Relaxed structures: In2Al5P3As4

In In2Al5P3As4, one P atom in 9 (next to 4 Al) was replaced by Si, Sn or Te. All runs used one cell of 42 atoms, in which the atoms and the lattice relaxed.

In2Al5P3As4 (R3m), relaxed in r2SCAN:
{"group": "R3m", "cell": {"a": 4.04, "c": 69.321}, "sites": [["Al", "3a", 0, 0, 0.0015], ["Al", "3a", 0, 0, 0.1405], ["Al", "3a", 0, 0, 0.2877], ["Al", "3a", 0, 0, 0.4267], ["Al", "3a", 0, 0, 0.7128], ["As", "3a", 0, 0, 0.105], ["As", "3a", 0, 0, 0.3912], ["As", "3a", 0, 0, 0.8187], ["As", "3a", 0, 0, 0.966], ["In", "3a", 0, 0, 0.5736], ["In", "3a", 0, 0, 0.8568], ["P", "3a", 0, 0, 0.2537], ["P", "3a", 0, 0, 0.5369], ["P", "3a", 0, 0, 0.6786]]}

In2Al5P3As4 (started in R3m), relaxed in PBEsol (doubtful: it relaxed to a cell whose proportions differ from the given one's by over 8%):
{"group": "Cm", "cell": {"a": 6.985, "b": 4.032, "c": 23.164, "beta": 95.77}, "sites": [["Al", "2a", 0.0015, 0, 0.0045], ["Al", "2a", 0.1407, 0, 0.422], ["Al", "2a", 0.2128, 0.5, 0.1383], ["Al", "2a", 0.2876, 0, 0.8629], ["Al", "2a", 0.4267, 0, 0.2801], ["As", "2a", 0.1051, 0, 0.3153], ["As", "2a", 0.319, 0.5, 0.4567], ["As", "2a", 0.3912, 0, 0.1736], ["As", "2a", 0.4659, 0.5, 0.8979], ["In", "2a", 0.0736, 0.5, 0.7207], ["In", "2a", 0.3569, 0.5, 0.5707], ["P", "2a", 0.0369, 0.5, 0.6109], ["P", "2a", 0.1785, 0.5, 0.0354], ["P", "2a", 0.2537, 0, 0.7608]]}

In2Al5P3As4 (R3m), relaxed in r2SCAN+D3(BJ)-ATM:
{"group": "R3m", "cell": {"a": 4.025, "c": 69.08}, "sites": [["Al", "3a", 0, 0, 0.0015], ["Al", "3a", 0, 0, 0.1405], ["Al", "3a", 0, 0, 0.2877], ["Al", "3a", 0, 0, 0.4267], ["Al", "3a", 0, 0, 0.7128], ["As", "3a", 0, 0, 0.105], ["As", "3a", 0, 0, 0.3912], ["As", "3a", 0, 0, 0.8187], ["As", "3a", 0, 0, 0.966], ["In", "3a", 0, 0, 0.5736], ["In", "3a", 0, 0, 0.8567], ["P", "3a", 0, 0, 0.2537], ["P", "3a", 0, 0, 0.5369], ["P", "3a", 0, 0, 0.6785]]}

Si substituting for P (next to 4 Al) in In2Al5P3As4 (R3m), 1 in 9, spin-polarized, relaxed in r2SCAN:
42
Lattice="-0.0015 7.0223 -0.0006 -6.0823 -3.5098 -0.0006 -2.0244 1.1688 23.0836" pbc="T T T"
As -4.046 0.005 2.356
As -6.082 3.502 2.355
As -2.034 3.515 2.355
Al -6.081 1.163 3.148
Al -2.019 1.173 3.149
Al -4.061 4.685 3.148
P -6.082 1.168 5.516
P -2.024 1.172 5.516
P -4.057 4.683 5.515
In -6.08 -1.17 6.449
In -4.054 2.34 6.437
In -2.027 5.852 6.437
P -6.081 -1.17 8.994
P -4.055 2.341 8.986
P -2.027 5.852 8.986
In -4.052 0.001 9.915
In -6.082 3.509 9.915
In -2.028 3.512 9.914
As -4.054 0.001 12.557
As -6.083 3.511 12.556
As -2.028 3.511 12.555
Al -6.082 1.171 13.351
Al -2.026 1.17 13.352
Al -4.056 4.682 13.351
As -6.085 1.169 15.812
As -2.027 1.173 15.812
As -4.053 4.681 15.812
Al -6.079 -1.171 16.62
Al -4.056 2.339 16.619
Al -2.027 5.854 16.619
As -6.072 -1.175 19.073
As -4.064 2.335 19.072
As -2.027 5.863 19.072
Al -2.028 3.511 19.844
Al -4.053 0 19.901
Al -6.082 3.511 19.9
P -4.051 -0.001 22.267
P -6.08 3.51 22.266
Si -2.024 3.509 22.317
Al -4.09 4.702 22.948
Al -6.041 1.191 22.951
Al -2.025 8.147 22.951

Si substituting for P (next to 4 Al) in In2Al5P3As4 (R3m), 1 in 9, spin-polarized, relaxed in PBEsol (doubtful: it relaxed to a cell whose proportions differ from the given one's by over 8%):
42
Lattice="0 7.0104 -0.0009 -6.0712 -3.5052 -0.0009 -2.0188 1.1655 23.0108" pbc="T T T"
As -4.035 0.005 2.354
As -6.069 3.492 2.354
As -2.031 3.509 2.353
Al -6.069 1.157 3.143
Al -2.013 1.172 3.144
Al -4.054 4.677 3.143
P -6.069 1.162 5.508
P -2.018 1.17 5.509
P -4.048 4.674 5.508
In -6.068 -1.17 6.432
In -4.045 2.335 6.417
In -2.021 5.841 6.417
P -6.068 -1.17 8.964
P -4.045 2.335 8.954
P -2.021 5.841 8.954
In -4.043 0 9.875
In -6.069 3.501 9.874
In -2.023 3.505 9.873
As -4.045 -0.001 12.505
As -6.069 3.504 12.504
As -2.023 3.505 12.503
Al -6.07 1.167 13.297
Al -2.022 1.168 13.298
Al -4.046 4.673 13.298
As -6.073 1.164 15.755
As -2.021 1.172 15.756
As -4.041 4.67 15.755
Al -6.065 -1.172 16.562
Al -4.049 2.333 16.561
Al -2.022 5.845 16.561
As -6.061 -1.174 19.015
As -4.053 2.33 19.013
As -2.021 5.85 19.013
Al -4.044 -0.001 19.843
Al -6.069 3.503 19.842
Al -2.023 3.505 19.802
P -4.042 -0.003 22.211
P -6.066 3.502 22.21
Si -2.017 3.501 22.255
Al -6.03 1.186 22.876
Al -4.077 4.691 22.873
Al -2.018 8.135 22.876

Si substituting for P (next to 4 Al) in In2Al5P3As4 (R3m), 1 in 9, spin-polarized, relaxed in r2SCAN+D3(BJ)-ATM:
42
Lattice="-0.0047 6.9951 0 -6.0603 -3.4935 0 -2.0219 1.1673 22.9989" pbc="T T T"
As -4.031 0.008 2.352
As -6.064 3.489 2.352
As -2.032 3.504 2.351
Al -6.061 1.159 3.136
Al -2.011 1.171 3.136
Al -4.051 4.67 3.135
P -6.064 1.166 5.496
P -2.018 1.169 5.496
P -4.047 4.668 5.495
In -6.06 -1.163 6.425
In -4.042 2.334 6.413
In -2.024 5.83 6.413
P -6.062 -1.162 8.961
P -4.044 2.334 8.953
P -2.025 5.831 8.953
In -4.039 0.003 9.882
In -6.064 3.499 9.882
In -2.024 3.499 9.881
As -4.043 0.004 12.513
As -6.067 3.502 12.513
As -2.025 3.5 12.512
Al -6.064 1.17 13.301
Al -2.022 1.168 13.301
Al -4.045 4.666 13.301
As -6.069 1.169 15.752
As -2.023 1.173 15.751
As -4.044 4.665 15.752
Al -6.059 -1.163 16.554
Al -4.047 2.333 16.553
Al -2.026 5.835 16.553
As -6.056 -1.165 19.002
As -4.055 2.33 19
As -2.027 5.842 19
Al -4.042 0.003 19.828
Al -6.066 3.502 19.828
Al -2.026 3.5 19.779
P -4.042 0.003 22.189
P -6.065 3.502 22.189
Si -2.022 3.498 22.24
Al -6.024 1.191 22.867
Al -4.081 4.687 22.865
Al -2.025 8.118 22.867

Sn substituting for P (next to 4 Al) in In2Al5P3As4 (R3m), 1 in 9, spin-polarized, relaxed in r2SCAN:
42
Lattice="-0.0003 7.0536 -0.0007 -6.1088 -3.5265 -0.0007 -2.0324 1.1734 23.1591" pbc="T T T"
As -4.05 0.011 2.415
As -6.107 3.502 2.414
As -2.055 3.537 2.413
Al -6.107 1.163 3.204
Al -2.024 1.18 3.205
Al -4.081 4.707 3.203
P -6.108 1.164 5.567
P -2.025 1.181 5.568
P -4.079 4.706 5.566
In -6.106 -1.177 6.501
In -4.072 2.35 6.468
In -2.035 5.878 6.468
P -6.106 -1.177 9.044
P -4.072 2.35 9.021
P -2.035 5.878 9.021
In -4.066 0.002 9.944
In -6.107 3.521 9.943
In -2.039 3.528 9.937
As -4.07 0 12.589
As -6.108 3.525 12.589
As -2.036 3.527 12.581
Al -6.11 1.173 13.369
Al -2.034 1.178 13.369
Al -4.069 4.701 13.369
As -6.118 1.168 15.833
As -2.034 1.187 15.833
As -4.061 4.696 15.833
Al -6.094 -1.184 16.629
Al -4.085 2.342 16.627
Al -2.035 5.893 16.627
As -6.081 -1.192 19.092
As -4.098 2.334 19.089
As -2.034 5.908 19.089
Al -2.036 3.526 19.743
Al -4.07 -0.001 19.949
Al -6.107 3.525 19.949
P -4.068 -0.002 22.331
P -6.105 3.524 22.33
Sn -2.031 3.524 22.414
Al -5.942 1.267 23.095
Al -4.232 4.794 23.093
Al -2.032 8.039 23.095

Sn substituting for P (next to 4 Al) in In2Al5P3As4 (R3m), 1 in 9, spin-polarized, relaxed in PBEsol (doubtful: it relaxed to a cell whose proportions differ from the given one's by over 8%):
42
Lattice="-0.0006 7.0401 -0.0009 -6.0972 -3.5195 -0.0009 -2.0278 1.1707 23.0903" pbc="T T T"
As -4.044 0.012 2.413
As -6.097 3.496 2.412
As -2.052 3.532 2.412
Al -6.097 1.161 3.199
Al -2.021 1.179 3.2
Al -4.076 4.7 3.198
P -6.098 1.161 5.56
P -2.022 1.18 5.561
P -4.074 4.698 5.56
In -4.065 2.346 6.45
In -2.032 5.868 6.45
In -6.095 -1.174 6.486
P -6.094 -1.175 9.017
P -4.065 2.345 8.991
P -2.031 5.867 8.991
In -4.058 0.002 9.906
In -6.096 3.513 9.905
In -2.036 3.522 9.898
As -4.061 -0.001 12.541
As -6.095 3.518 12.54
As -2.031 3.519 12.53
Al -6.098 1.17 13.32
Al -2.029 1.176 13.321
Al -4.06 4.691 13.321
As -6.106 1.164 15.782
As -2.028 1.186 15.782
As -4.05 4.685 15.782
Al -6.079 -1.184 16.578
Al -4.077 2.336 16.576
Al -2.029 5.882 16.576
As -6.067 -1.19 19.037
As -4.089 2.329 19.035
As -2.029 5.896 19.035
Al -2.03 3.519 19.699
Al -4.061 -0.002 19.891
Al -6.094 3.518 19.891
P -4.06 -0.002 22.27
P -6.093 3.518 22.269
Sn -2.027 3.517 22.352
Al -5.93 1.265 23.026
Al -4.223 4.785 23.024
Al -2.028 8.023 23.026

Sn substituting for P (next to 4 Al) in In2Al5P3As4 (R3m), 1 in 9, spin-polarized, relaxed in r2SCAN+D3(BJ)-ATM:
42
Lattice="-0.0004 7.0283 -0.0007 -6.0868 -3.5138 -0.0007 -2.0249 1.1691 23.0746" pbc="T T T"
As -4.035 0.011 2.405
As -6.085 3.489 2.405
As -2.047 3.524 2.404
Al -6.085 1.158 3.19
Al -2.016 1.176 3.191
Al -4.066 4.69 3.189
P -6.086 1.159 5.545
P -2.018 1.177 5.546
P -4.065 4.689 5.545
In -4.057 2.341 6.445
In -2.027 5.857 6.445
In -6.084 -1.173 6.478
P -6.084 -1.173 9.012
P -4.057 2.341 8.988
P -2.027 5.857 8.988
In -4.051 0.002 9.91
In -6.085 3.508 9.909
In -2.032 3.516 9.903
As -4.055 0 12.545
As -6.086 3.512 12.544
As -2.029 3.514 12.536
Al -6.088 1.169 13.32
Al -2.027 1.174 13.321
Al -4.055 4.684 13.32
As -6.096 1.164 15.775
As -2.027 1.183 15.776
As -4.047 4.679 15.776
Al -6.072 -1.18 16.568
Al -4.07 2.334 16.567
Al -2.027 5.872 16.567
As -6.059 -1.187 19.022
As -4.083 2.326 19.02
As -2.027 5.887 19.02
Al -2.028 3.514 19.672
Al -4.055 -0.001 19.875
Al -6.085 3.513 19.874
P -4.053 -0.002 22.249
P -6.083 3.512 22.248
Sn -2.024 3.511 22.332
Al -5.919 1.263 23.01
Al -4.217 4.777 23.008
Al -2.025 8.009 23.01

Te substituting for P (next to 4 Al) in In2Al5P3As4 (R3m), 1 in 9, relaxed in r2SCAN:
42
Lattice="0.0117 7.0473 0.0164 -6.0973 -3.5338 0.0164 -2.1216 1.2249 23.2079" pbc="T T T"
Al -3.817 0.131 0.023
Al -6.083 3.234 0.04
Al -2.247 3.649 0.024
As -4.066 0.011 2.444
As -2.053 3.537 2.446
As -6.104 3.509 2.461
Al -2.041 1.184 3.24
Al -6.107 1.169 3.257
Al -4.079 4.706 3.255
P -6.121 1.176 5.603
P -2.054 1.193 5.587
P -4.091 4.713 5.601
In -6.125 -1.167 6.535
In -4.089 2.361 6.518
In -2.053 5.888 6.518
P -6.141 -1.157 9.071
P -4.107 2.37 9.058
P -2.07 5.899 9.058
In -4.107 0.023 9.978
In -6.135 3.539 9.995
In -2.076 3.55 9.972
As -4.116 0.026 12.624
As -6.141 3.545 12.64
As -2.081 3.553 12.615
Al -6.148 1.195 13.413
Al -2.084 1.206 13.396
Al -4.107 4.723 13.413
As -6.151 1.192 15.883
As -2.083 1.211 15.866
As -4.101 4.719 15.883
Al -6.139 -1.158 16.664
Al -4.121 2.369 16.664
Al -2.076 5.912 16.664
As -6.126 -1.166 19.141
As -4.154 2.363 19.139
As -2.087 5.943 19.139
Al -2.09 3.558 19.72
Al -4.128 0.033 19.97
Al -6.153 3.552 19.987
P -4.15 0.041 22.367
P -6.172 3.567 22.384
Te -2.107 3.568 22.399

Te substituting for P (next to 4 Al) in In2Al5P3As4 (R3m), 1 in 9, relaxed in PBEsol (doubtful: it relaxed to a cell whose proportions differ from the given one's by over 8%):
42
Lattice="0.0027 7.0521 0.0044 -6.1059 -3.5284 0.0044 -2.0597 1.1892 23.0771" pbc="T T T"
As -4.065 0.007 2.421
As -6.109 3.515 2.426
As -2.049 3.534 2.422
Al -6.109 1.17 3.209
Al -2.035 1.18 3.205
Al -4.079 4.706 3.209
P -6.114 1.171 5.558
P -2.037 1.184 5.554
P -4.083 4.709 5.558
In -6.114 -1.173 6.478
In -4.078 2.354 6.458
In -2.042 5.882 6.458
P -6.117 -1.171 9.008
P -4.083 2.356 8.993
P -2.046 5.885 8.993
In -4.08 0.007 9.903
In -6.116 3.528 9.907
In -2.049 3.534 9.895
As -4.084 0.007 12.542
As -6.118 3.531 12.546
As -2.049 3.534 12.531
Al -6.121 1.179 13.321
Al -2.048 1.186 13.316
Al -4.08 4.707 13.321
As -6.127 1.176 15.788
As -2.048 1.192 15.784
As -4.074 4.703 15.788
Al -6.109 -1.175 16.568
Al -4.093 2.352 16.568
Al -2.047 5.895 16.568
As -6.091 -1.186 19.038
As -4.119 2.342 19.038
As -2.051 5.923 19.038
Al -2.051 3.536 19.608
Al -4.088 0.01 19.854
Al -6.122 3.534 19.858
P -4.094 0.012 22.241
P -6.127 3.538 22.245
Te -2.056 3.538 22.281
Al -5.895 1.323 23.075
Al -4.323 4.847 23.075
Al -2.056 7.97 23.075

Te substituting for P (next to 4 Al) in In2Al5P3As4 (R3m), 1 in 9, relaxed in r2SCAN+D3(BJ)-ATM:
42
Lattice="0.0025 7.0138 0.0157 -6.0728 -3.5091 0.0157 -2.1124 1.2196 23.1162" pbc="T T T"
Al -2.236 3.63 0.021
As -4.057 0.014 2.427
As -6.089 3.505 2.443
As -2.05 3.522 2.436
Al -6.086 1.172 3.232
Al -2.036 1.179 3.216
Al -4.068 4.687 3.235
P -6.101 1.177 5.576
P -2.047 1.189 5.56
P -4.081 4.694 5.576
In -6.099 -1.156 6.507
In -4.075 2.351 6.488
In -2.048 5.861 6.488
P -6.118 -1.144 9.036
P -4.096 2.364 9.022
P -2.07 5.873 9.022
In -4.09 0.026 9.946
In -2.07 3.533 9.94
In -6.116 3.527 9.962
As -4.102 0.031 12.578
As -6.126 3.536 12.594
As -2.079 3.539 12.569
Al -6.127 1.195 13.367
Al -2.076 1.202 13.351
Al -4.097 4.704 13.368
As -6.133 1.193 15.822
As -2.077 1.209 15.806
As -4.092 4.701 15.823
Al -6.114 -1.147 16.601
Al -4.109 2.361 16.6
Al -2.074 5.886 16.6
As -6.104 -1.152 19.066
As -4.143 2.358 19.065
As -2.089 5.916 19.065
Al -2.082 3.54 19.645
Al -4.113 0.039 19.892
Al -6.138 3.541 19.907
P -4.132 0.043 22.275
P -6.152 3.556 22.291
Te -2.108 3.555 22.312
Al -5.914 1.357 23.129
Al -8.18 4.442 23.144
